Relaxed structures: Cd2Hg3Te5

In Cd2Hg3Te5, every Te atom was replaced by S or Se. Each began in the structure of Cd2Hg3Te5, and the atoms and the lattice relaxed within its symmetry.

Cd2Hg3Te5 (R3m), relaxed in r2SCAN (VASP):
{"group": "R3m", "cell": {"a": 4.65, "c": 56.804}, "sites": [["Cd", "3a", 0, 0, 0.7998], ["Cd", "3a", 0, 0, 0.9999], ["Hg", "3a", 0, 0, 0.1999], ["Hg", "3a", 0, 0, 0.4], ["Hg", "3a", 0, 0, 0.6], ["Te", "3a", 0, 0, 0.05], ["Te", "3a", 0, 0, 0.25], ["Te", "3a", 0, 0, 0.4502], ["Te", "3a", 0, 0, 0.6502], ["Te", "3a", 0, 0, 0.8499]]}

Cd2Hg3Te5 (R3m), relaxed in BEEF-vdW (VASP):
{"group": "R3m", "cell": {"a": 4.756, "c": 58.073}, "sites": [["Cd", "3a", 0, 0, 0.7998], ["Cd", "3a", 0, 0, 0], ["Hg", "3a", 0, 0, 0.1998], ["Hg", "3a", 0, 0, 0.4], ["Hg", "3a", 0, 0, 0.6001], ["Te", "3a", 0, 0, 0.0499], ["Te", "3a", 0, 0, 0.25], ["Te", "3a", 0, 0, 0.4503], ["Te", "3a", 0, 0, 0.6505], ["Te", "3a", 0, 0, 0.8497]]}

Cd2Hg3S5 (R3m), relaxed in r2SCAN (VASP):
{"group": "R3m", "cell": {"a": 4.187, "c": 51.139}, "sites": [["Cd", "3a", 0, 0, 0.0001], ["Cd", "3a", 0, 0, 0.2004], ["Hg", "3a", 0, 0, 0.3997], ["Hg", "3a", 0, 0, 0.5999], ["Hg", "3a", 0, 0, 0.8002], ["S", "3a", 0, 0, 0.1505], ["S", "3a", 0, 0, 0.3494], ["S", "3a", 0, 0, 0.5496], ["S", "3a", 0, 0, 0.75], ["S", "3a", 0, 0, 0.9502]]}

Cd2Hg3S5 (R3m), relaxed in PBEsol (VASP):
{"group": "R3m", "cell": {"a": 4.152, "c": 50.709}, "sites": [["Cd", "3a", 0, 0, 0.0001], ["Cd", "3a", 0, 0, 0.2003], ["Hg", "3a", 0, 0, 0.3997], ["Hg", "3a", 0, 0, 0.5999], ["Hg", "3a", 0, 0, 0.8002], ["S", "3a", 0, 0, 0.1504], ["S", "3a", 0, 0, 0.3494], ["S", "3a", 0, 0, 0.5497], ["S", "3a", 0, 0, 0.75], ["S", "3a", 0, 0, 0.9502]]}

Cd2Hg3S5 (R3m), relaxed in BEEF-vdW (VASP):
{"group": "R3m", "cell": {"a": 4.264, "c": 52.123}, "sites": [["Cd", "3a", 0, 0, 0.0001], ["Cd", "3a", 0, 0, 0.2005], ["Hg", "3a", 0, 0, 0.3995], ["Hg", "3a", 0, 0, 0.5998], ["Hg", "3a", 0, 0, 0.8003], ["S", "3a", 0, 0, 0.1507], ["S", "3a", 0, 0, 0.3492], ["S", "3a", 0, 0, 0.5495], ["S", "3a", 0, 0, 0.75], ["S", "3a", 0, 0, 0.9504]]}

Cd2Hg3Se5 (R3m), relaxed in r2SCAN (VASP):
{"group": "R3m", "cell": {"a": 4.368, "c": 53.342}, "sites": [["Cd", "3a", 0, 0, 0.0001], ["Cd", "3a", 0, 0, 0.2004], ["Hg", "3a", 0, 0, 0.3998], ["Hg", "3a", 0, 0, 0.5999], ["Hg", "3a", 0, 0, 0.8002], ["Se", "3a", 0, 0, 0.1504], ["Se", "3a", 0, 0, 0.3494], ["Se", "3a", 0, 0, 0.5497], ["Se", "3a", 0, 0, 0.75], ["Se", "3a", 0, 0, 0.9502]]}

Cd2Hg3Se5 (R3m), relaxed in PBEsol (VASP):
{"group": "R3m", "cell": {"a": 4.335, "c": 52.924}, "sites": [["Cd", "3a", 0, 0, 0.7997], ["Cd", "3a", 0, 0, 0.9999], ["Hg", "3a", 0, 0, 0.1998], ["Hg", "3a", 0, 0, 0.4], ["Hg", "3a", 0, 0, 0.6002], ["Se", "3a", 0, 0, 0.0499], ["Se", "3a", 0, 0, 0.25], ["Se", "3a", 0, 0, 0.4503], ["Se", "3a", 0, 0, 0.6505], ["Se", "3a", 0, 0, 0.8496]]}

Cd2Hg3Se5 (R3m), relaxed in BEEF-vdW (VASP):
{"group": "R3m", "cell": {"a": 4.464, "c": 54.548}, "sites": [["Cd", "3a", 0, 0, 0.0001], ["Cd", "3a", 0, 0, 0.2004], ["Hg", "3a", 0, 0, 0.3996], ["Hg", "3a", 0, 0, 0.5999], ["Hg", "3a", 0, 0, 0.8003], ["Se", "3a", 0, 0, 0.1506], ["Se", "3a", 0, 0, 0.3492], ["Se", "3a", 0, 0, 0.5496], ["Se", "3a", 0, 0, 0.75], ["Se", "3a", 0, 0, 0.9503]]}
